Computed properties of CuAsS (Pmn21)

CuAsS was built from NiAsS (Pmn21) by replacing Ni by Cu.

How was it computed?
The DFT code relaxed the cell in r2SCAN, with the DFT code's soft PAW datasets, plane waves to 500 eV, Gaussian smearing of 0.1 eV. A copy was also relaxed with PBEsol.

Computing times, on virtual CPUs of a shared AMD EPYC server
Method | k-points | One run
r2SCAN | 11×8×7 | 2 min on 1 CPU
PBEsol | 11×8×7 | 60 s on 1 CPU
r2SCAN+rVV10 | 11×8×7 | 66 s on 1 CPU
HSE06 | 9×7×6 | 2 min on 6 CPUs
HSE03+SOC | 9×7×6 | 4.6 min on 16 CPUs
PBEsol+DMFT (w2dynamics) | 10×8×6 | not given
One run is the wall time to compute the 6-atom cell from scratch, at fixed geometry with those k-points, plus any analysis of its bands, orbitals and charges, which differs between methods. DMFT's k-points and times are for primitive cells, which can have fewer atoms, and one run covers its bands and all the iterations of its loop.

The formation energy's elemental references include the S8 molecule. The plasma energy is the unscreened one, from the bands' slopes on the Fermi surface, which was sampled on a fine grid of its own, and not on the k-mesh. It is not the plasmon's energy, which is shifted by transitions between bands. Among metals that have been measured, Drude fits to optical data mostly come within 10% of such values for simple and noble metals. They are up to about 40% lower for transition metals and their compounds, and lower still for strongly correlated ones. The mean over directions is a root mean square. The resistivity is only the part that phonons cause in a perfect, ordered crystal, by the Boltzmann equation with harmonic phonons and no thermal expansion. In tests, half of 74 compounds measured 1.1 to 2 times r2SCAN's value, or 1.2 to 2.1 times PBEsol's, in part from their defects. A quarter measured more, carbides often several times as much, and a few about a third less than was computed. The mean over directions is the inverse of the mean conductivity, and is near a polycrystal's value.

What does the calculation predict?
Method | Formation energy (eV/atom) | Volume per atom (Å³) | Resistivity from phonons at 300 K (mean over directions), in μΩ cm | Drude plasma energy (mean over directions), in eV
r2SCAN | −0.136 | 17.27 | 35.2 | 4.05
PBEsol | −0.124 | 16.71 | 41.3 | 3.96

It has no band gap in r2SCAN, and the states at the Fermi level are mainly As p and Cu d. It has none in HSE06 or HSE03+SOC either. Dynamical mean-field theory (PBEsol+DMFT in w2dynamics; U = 9.4 eV and J = 0.98 eV on Cu d; a static U of 2 eV on As p and 3 eV on S p) describes the paramagnet at 600 K. Such results depend on U and J, and some true Mott insulators stay metals. The paramagnet is a Fermi liquid. It has a mass enhancement of 1.0 and no large unscreened d moment.

What is known of its stability?
At 0 K, r2SCAN finds no imaginary vibration in a supercell of 144 atoms.

Where are the atoms?
The crystal is orthorhombic, Pmn21 (No. 31), with a = 3.550 Å, b = 4.936 Å, c = 5.915 Å. Its sites are S 2a (0, 0.079, 0.616); Cu 2a (0, 0.233, 0.002); As 2a (0, 0.435, 0.387).